Trigonal PbRu2O6 from first principles

The starting structure is a calculated one from the Open Quantum Materials Database.

The geometry is from r2SCAN (our DFT code, 500 eV cutoff) under symmetry constraints. Values from PBEsol (our DFT code), the machine-learned potential MACE-MPA-0 and r2SCAN+rVV10 (our DFT code) follow a separate relaxation.

Computing times, on virtual CPUs of a shared AMD EPYC server
Method | k-points | One run
r2SCAN (our DFT code) | 6×6×6 | 30 s on 1 CPU
r2SCAN (VASP) | 6×6×6 | not given
PBEsol (our DFT code) | 6×6×6 | 16 s on 1 CPU
r2SCAN+rVV10 (our DFT code) | 6×6×6 | 18 s on 1 CPU
HSE06 (our DFT code) | 3×3×3 | 31 s on 1 CPU
HSE06 (VASP) | 3×3×3 | not given
MACE-MPA-0 | n/a | under 1 s on 1 CPU
PBEsol+DMFT (w2dynamics) | 6×8×8 | not given
One run is the wall time to compute the 9-atom cell from scratch, at fixed geometry with those k-points, plus any analysis of its bands, orbitals and charges, which differs between methods. Semilocal runs correct the energies, forces and stresses of HSE06 (our DFT code) and HSE06 (VASP) for a coarse k-mesh, and a single run's time leaves them out. DMFT's k-points and times are for primitive cells, which can have fewer atoms, and one run covers its bands and all the iterations of its loop.

Formation energy (eV/atom): r2SCAN gives −1.097, PBEsol gives −1.056, MACE-MPA-0 gives −1.148, r2SCAN+rVV10 gives −1.126
Volume per atom (Å³): r2SCAN gives 13.32, PBEsol gives 13.19, MACE-MPA-0 gives 14.27, r2SCAN+rVV10 gives 13.04
Bulk modulus (GPa): PBEsol gives 96, MACE-MPA-0 gives 68
Shear modulus (GPa): PBEsol gives 43, MACE-MPA-0 gives 30
Debye temperature from elasticity (K): PBEsol gives 349, MACE-MPA-0 gives 296
Highest TO phonon at Γ (cm⁻¹): PBEsol gives 615, MACE-MPA-0 gives 526

It has no band gap in r2SCAN. It has none in HSE06 either. The hybrid HISS in our DFT code has no result, as its electronic state failed the program's own checks. Dynamical mean-field theory (PBEsol+DMFT in w2dynamics; U = 4.8 eV and J = 0.62 eV on Ru d; a static U of 8 eV on O p) describes the paramagnet at 600 K. Such results depend on U and J, and some true Mott insulators stay metals. The paramagnet is a metal whose quasiparticles are damped, so its mass enhancement is rough. It has a mass enhancement of 1.8 and unscreened d moments of up to 0.8 μB.

At 0 K, PBEsol finds no imaginary vibration at the zone centre.

{"space_group": "P-31m (No. 162)", "abc_angstrom": [5.266, 5.266, 4.99], "angles": [90, 90, 120], "sites": [["O", "6k", 0, 0.3837, 0.295], ["Ru", "2d", 0.3333, 0.6667, 0.5], ["Pb", "1a", 0, 0, 0]]}

Ru has 6 O at 1.93 Å; Pb has 6 O at 2.50 Å.